Relaxed structures: Mo3Se4

In Mo3Se4, one Se atom in 16 (3-fold site) was replaced by B, C or N. All runs used one cell of 28 atoms, in which the atoms and the lattice relaxed.

B substituting for Se (3-fold site) in Mo3Se4 (R-3), 1 in 16, relaxed in r2SCAN:
{"group": "R3", "cell": {"a": 9.754, "c": 22.67}, "sites": [["B", "3a", 0, 0, 0.1432], ["Mo", "9b", 0.013, 0.162, 0.2979], ["Mo", "9b", 0.0146, 0.1635, 0.799], ["Mo", "9b", 0.1655, 0.1464, 0.6988], ["Mo", "9b", 0.1763, 0.6864, 0.865], ["Se", "3a", 0, 0, 0.3875], ["Se", "3a", 0, 0, 0.6094], ["Se", "3a", 0, 0, 0.8884], ["Se", "9b", 0.01, 0.3775, 0.8732], ["Se", "9b", 0.0104, 0.3766, 0.3729], ["Se", "9b", 0.0409, 0.6969, 0.9593], ["Se", "9b", 0.0417, 0.6965, 0.4578]]}

B substituting for Se (3-fold site) in Mo3Se4 (R-3), 1 in 16, relaxed in PBEsol:
{"group": "R3", "cell": {"a": 9.511, "c": 22.284}, "sites": [["B", "3a", 0, 0, 0.1393], ["Mo", "9b", 0.0182, 0.1691, 0.2998], ["Mo", "9b", 0.0208, 0.1719, 0.8009], ["Mo", "9b", 0.1717, 0.1491, 0.697], ["Mo", "9b", 0.1755, 0.6921, 0.863], ["Se", "3a", 0, 0, 0.3903], ["Se", "3a", 0, 0, 0.6068], ["Se", "3a", 0, 0, 0.8908], ["Se", "9b", 0.0019, 0.3773, 0.3735], ["Se", "9b", 0.0029, 0.3784, 0.8739], ["Se", "9b", 0.0411, 0.7047, 0.9587], ["Se", "9b", 0.0454, 0.7092, 0.4574]]}

B substituting for Se (3-fold site) in Mo3Se4 (R-3), 1 in 16, relaxed in r2SCAN+D3(BJ)-ATM:
{"group": "R3", "cell": {"a": 9.657, "c": 22.442}, "sites": [["B", "3a", 0, 0, 0.1416], ["Mo", "9b", 0.0147, 0.1642, 0.2987], ["Mo", "9b", 0.0172, 0.1666, 0.7997], ["Mo", "9b", 0.1675, 0.147, 0.698], ["Mo", "9b", 0.1757, 0.6887, 0.864], ["Se", "3a", 0, 0, 0.3892], ["Se", "3a", 0, 0, 0.6076], ["Se", "3a", 0, 0, 0.89], ["Se", "9b", 0.0055, 0.3767, 0.3731], ["Se", "9b", 0.0067, 0.3777, 0.8733], ["Se", "9b", 0.0405, 0.7001, 0.9591], ["Se", "9b", 0.0433, 0.7031, 0.4578]]}

C substituting for Se (3-fold site) in Mo3Se4 (R-3), 1 in 16, relaxed in r2SCAN:
{"group": "R3", "cell": {"a": 9.839, "c": 22.589}, "sites": [["C", "3a", 0, 0, 0.1522], ["Mo", "9b", 0.0111, 0.16, 0.2968], ["Mo", "9b", 0.0148, 0.1619, 0.7979], ["Mo", "9b", 0.1641, 0.1455, 0.6987], ["Mo", "9b", 0.1766, 0.156, 0.1986], ["Se", "3a", 0, 0, 0.3867], ["Se", "3a", 0, 0, 0.6091], ["Se", "3a", 0, 0, 0.8881], ["Se", "9b", 0.0107, 0.3787, 0.8715], ["Se", "9b", 0.0128, 0.3784, 0.3721], ["Se", "9b", 0.0418, 0.6945, 0.96], ["Se", "9b", 0.0454, 0.6986, 0.4589]]}

C substituting for Se (3-fold site) in Mo3Se4 (R-3), 1 in 16, relaxed in PBEsol:
{"group": "R3", "cell": {"a": 9.577, "c": 22.097}, "sites": [["C", "3a", 0, 0, 0.1479], ["Mo", "9b", 0.0169, 0.1678, 0.2989], ["Mo", "9b", 0.0219, 0.1709, 0.8005], ["Mo", "9b", 0.1709, 0.1483, 0.6967], ["Mo", "9b", 0.1766, 0.6936, 0.8625], ["Se", "3a", 0, 0, 0.3901], ["Se", "3a", 0, 0, 0.6057], ["Se", "3a", 0, 0, 0.8916], ["Se", "9b", 0.0022, 0.3795, 0.8723], ["Se", "9b", 0.0042, 0.3788, 0.3726], ["Se", "9b", 0.0421, 0.7036, 0.9595], ["Se", "9b", 0.0493, 0.7128, 0.4584]]}

C substituting for Se (3-fold site) in Mo3Se4 (R-3), 1 in 16, relaxed in r2SCAN+D3(BJ)-ATM:
{"group": "R3", "cell": {"a": 9.743, "c": 22.359}, "sites": [["C", "3a", 0, 0, 0.1509], ["Mo", "9b", 0.0126, 0.1623, 0.2974], ["Mo", "9b", 0.0171, 0.1641, 0.7987], ["Mo", "9b", 0.1663, 0.1457, 0.6982], ["Mo", "9b", 0.1764, 0.6882, 0.8645], ["Se", "3a", 0, 0, 0.3882], ["Se", "3a", 0, 0, 0.6074], ["Se", "3a", 0, 0, 0.8899], ["Se", "9b", 0.0069, 0.3785, 0.8716], ["Se", "9b", 0.0082, 0.3784, 0.3723], ["Se", "9b", 0.0416, 0.6984, 0.9598], ["Se", "9b", 0.046, 0.7042, 0.4587]]}

C substituting for Se (3-fold site) in Mo3Se4 (R-3), 1 in 16, relaxed in HSE06:
{"group": "R3", "cell": {"a": 9.842, "c": 22.499}, "sites": [["C", "3a", 0, 0, 0.1535], ["Mo", "9b", 0.0109, 0.1582, 0.296], ["Mo", "9b", 0.016, 0.1616, 0.7973], ["Mo", "9b", 0.1631, 0.1437, 0.6991], ["Mo", "9b", 0.1765, 0.1549, 0.199], ["Se", "3a", 0, 0, 0.3859], ["Se", "3a", 0, 0, 0.6097], ["Se", "3a", 0, 0, 0.8872], ["Se", "9b", 0.0117, 0.3812, 0.871], ["Se", "9b", 0.0144, 0.381, 0.3718], ["Se", "9b", 0.0437, 0.6935, 0.9606], ["Se", "9b", 0.0491, 0.7006, 0.4597]]}

C substituting for Se (3-fold site) in Mo3Se4 (R-3), 1 in 16, relaxed in HISS:
{"group": "R3", "cell": {"a": 9.888, "c": 22.342}, "sites": [["C", "3a", 0, 0, 0.1546], ["Mo", "9b", 0.0096, 0.1551, 0.2957], ["Mo", "9b", 0.0162, 0.1608, 0.7974], ["Mo", "9b", 0.1597, 0.1428, 0.699], ["Mo", "9b", 0.1755, 0.1551, 0.1989], ["Se", "3a", 0, 0, 0.3862], ["Se", "3a", 0, 0, 0.6094], ["Se", "3a", 0, 0, 0.8873], ["Se", "9b", 0.0152, 0.382, 0.8705], ["Se", "9b", 0.0189, 0.3824, 0.3711], ["Se", "9b", 0.0452, 0.692, 0.9611], ["Se", "9b", 0.0516, 0.6999, 0.4603]]}

N substituting for Se (3-fold site) in Mo3Se4 (R-3), 1 in 16, relaxed in r2SCAN:
{"group": "R3", "cell": {"a": 9.905, "c": 22.319}, "sites": [["Mo", "9b", 0.0098, 0.1584, 0.2973], ["Mo", "9b", 0.0148, 0.1611, 0.7985], ["Mo", "9b", 0.1618, 0.1452, 0.6985], ["Mo", "9b", 0.1774, 0.1509, 0.1985], ["N", "3a", 0, 0, 0.1526], ["Se", "3a", 0, 0, 0.3882], ["Se", "3a", 0, 0, 0.6075], ["Se", "3a", 0, 0, 0.89], ["Se", "9b", 0.0123, 0.3815, 0.8695], ["Se", "9b", 0.0149, 0.3798, 0.371], ["Se", "9b", 0.0426, 0.6918, 0.9603], ["Se", "9b", 0.048, 0.6998, 0.4603]]}

N substituting for Se (3-fold site) in Mo3Se4 (R-3), 1 in 16, relaxed in PBEsol:
{"group": "R3", "cell": {"a": 9.554, "c": 22.131}, "sites": [["Mo", "9b", 0.0166, 0.1689, 0.2988], ["Mo", "9b", 0.0226, 0.1711, 0.8005], ["Mo", "9b", 0.1713, 0.1489, 0.6968], ["Mo", "9b", 0.178, 0.6914, 0.8627], ["N", "3a", 0, 0, 0.1474], ["Se", "3a", 0, 0, 0.3898], ["Se", "3a", 0, 0, 0.6061], ["Se", "3a", 0, 0, 0.8916], ["Se", "9b", 0.0013, 0.3783, 0.8722], ["Se", "9b", 0.0042, 0.3781, 0.3729], ["Se", "9b", 0.0424, 0.7049, 0.9591], ["Se", "9b", 0.048, 0.7125, 0.4587]]}

N substituting for Se (3-fold site) in Mo3Se4 (R-3), 1 in 16, relaxed in r2SCAN+D3(BJ)-ATM:
{"group": "R3", "cell": {"a": 9.784, "c": 22.114}, "sites": [["Mo", "9b", 0.0121, 0.1617, 0.2978], ["Mo", "9b", 0.0181, 0.1643, 0.7994], ["Mo", "9b", 0.1648, 0.1456, 0.6978], ["Mo", "9b", 0.1788, 0.1532, 0.1974], ["N", "3a", 0, 0, 0.151], ["Se", "3a", 0, 0, 0.3895], ["Se", "3a", 0, 0, 0.6058], ["Se", "3a", 0, 0, 0.8917], ["Se", "9b", 0.0079, 0.3806, 0.8701], ["Se", "9b", 0.0094, 0.3795, 0.3716], ["Se", "9b", 0.0425, 0.6974, 0.9601], ["Se", "9b", 0.0485, 0.7064, 0.4599]]}
